TiVNi6 (Cmmm)

This crystal was derived from TiNi3 (I4/mmm) by replacing 50% of the Ti by Zr in an ordered pattern, then replacing Zr by V.

r2SCAN: meta-GGA DFT, gave the structure
HISS: hybrid DFT, relaxed for itself
PBEsol: plane-wave DFT, relaxed for itself
SevenNet-0: machine-learned potential, relaxed for itself

Computing times, on virtual CPUs of a shared Intel Xeon server
Method | k-points | One run
r2SCAN | 9×9×7 | 2.2 min on 1 CPU
PBEsol | 9×9×7 | 80 s on 1 CPU
r2SCAN+rVV10 | 9×9×7 | 93 s on 1 CPU
HISS | 7×7×6 | 1.7 min on 4 CPUs
SevenNet-0 | n/a | under 1 s on 1 CPU
One run is the wall time to compute the 8-atom cell from scratch, at fixed geometry with those k-points, plus any analysis of its bands, orbitals and charges, which differs between methods.

The properties listed below are for a state with no moment on Ni. HISS tends to make a metal's bands too wide and its moments too large, so a GGA is often nearer to measurement. HISS is a doubly range-separated hybrid on PBE, with exact exchange only at middle range. The density of states is a broadened average over interpolated bands, and can be 20% or more from the value at the Fermi level itself.

The crystal is orthorhombic (Cmmm). Its primitive cell in extended XYZ format, in Å:
8
Lattice="1.76 1.76 -3.5934 1.76 1.76 3.5934 3.5247 -3.5247 0" pbc="T T T"
V 0 0 0
Ti 3.522 -0.002 0
Ni 1.76 1.76 0
Ni 1.762 -1.762 0
Ni 3.539 -1.779 1.797
Ni 1.746 0.014 -1.797
Ni 1.746 0.014 1.797
Ni 3.539 -1.779 -1.797

At 0 K, r2SCAN finds no imaginary vibration at the zone centre.

Property | Method and value
Formation energy (eV/atom) | r2SCAN gives −0.317, PBEsol gives −0.363, SevenNet-0 gives −0.378
Volume per atom (Å³) | r2SCAN gives 11.15, HISS gives 10.91, PBEsol gives 11.04, SevenNet-0 gives 11.46
Bulk modulus (GPa) | PBEsol gives 228, SevenNet-0 gives 209
Density of states at E_F (states/eV per atom) | r2SCAN gives 0.67, HISS gives 0.30, PBEsol gives 0.72
Shear modulus (GPa) | PBEsol gives 103, SevenNet-0 gives 66
Debye temperature from elasticity (K) | PBEsol gives 521, SevenNet-0 gives 423
Highest phonon at Γ (cm⁻¹) | r2SCAN gives 294, PBEsol gives 296, SevenNet-0 gives 294

It has no band gap in r2SCAN, and the states at the Fermi level are mainly Ni d. It has none in HISS either.